Crystal record: BiAlSnTe (R3m)

BiAlSnTe was derived from BiGaSnTe (R3m) by replacing Ga by Al.

How was it computed?
Our DFT code relaxed the cell in r2SCAN+D3(BJ), with our DFT code's soft PAW datasets, plane waves to 500 eV, Gaussian smearing of 0.1 eV. That geometry also served for optB86b-vdW (VASP). A copy was also relaxed with the hybrid HSE06+D3(BJ) (our DFT code) and rVV10 (our DFT code).

Computing times, on virtual CPUs of a shared AMD EPYC server
Method | k-points | One run
r2SCAN+D3(BJ) (our DFT code) | 10×10×10 | 77 s on 1 CPU
rVV10 (our DFT code) | 10×10×10 | 49 s on 1 CPU
optB86b-vdW (VASP) | 10×10×10 | not given
r2SCAN (VASP) | 10×10×10 | not given
HSE06+D3(BJ) (our DFT code) | 10×10×10 | 39 s on 12 CPUs
HSE06+D3(BJ) (VASP) | 6×6×6 | not given
One run is the wall time to compute the 4-atom cell from scratch, at fixed geometry with those k-points, plus any analysis of its bands, orbitals and charges, which differs between methods.

Spin-orbit coupling is left out of the properties listed below, though the crystal holds Bi and Te. HSE06+D3(BJ) (our DFT code): In tests on layered crystals, this functional made a layer's own lattice about 1% too small, and put the layers about 3% too close. The density of states is a broadened average over interpolated bands, and can be 20% or more from the value at the Fermi level itself.

Where are the atoms?
data_BiAlSnTe
_symmetry_space_group_name_H-M 'R3m'
_symmetry_Int_Tables_number 160
_cell_length_a 4.284
_cell_length_b 4.284
_cell_length_c 25.933
_cell_angle_alpha 90
_cell_angle_beta 90
_cell_angle_gamma 120
loop_
_atom_site_label
_atom_site_fract_x
_atom_site_fract_y
_atom_site_fract_z
Al1 0 0 0.9996
Sn1 0 0 0.8983
Te1 0 0 0.7106
Bi1 0 0 0.1754

What does the calculation predict?
Property | r2SCAN+D3(BJ) | HSE06+D3(BJ) | rVV10 | optB86b-vdW
Band gap (eV) | 0.37 | 0.37 | 0.00 | 0.11
Formation energy (eV/atom) | −0.160 | −0.122 | −0.118 | n/a
Volume per atom (Å³) | 34.36 | 32.23 | 35.62 | n/a
Density of states at E_F (states/eV per atom) | n/a | n/a | 0.09 | n/a
Highest phonon at Γ (cm⁻¹) | 351 | n/a | 321 | n/a

In r2SCAN+D3(BJ) the gap is indirect; the valence edge is mainly Bi p and Sn p.

What is known of its stability?
At 0 K, r2SCAN+D3(BJ) finds no imaginary vibration at the zone centre.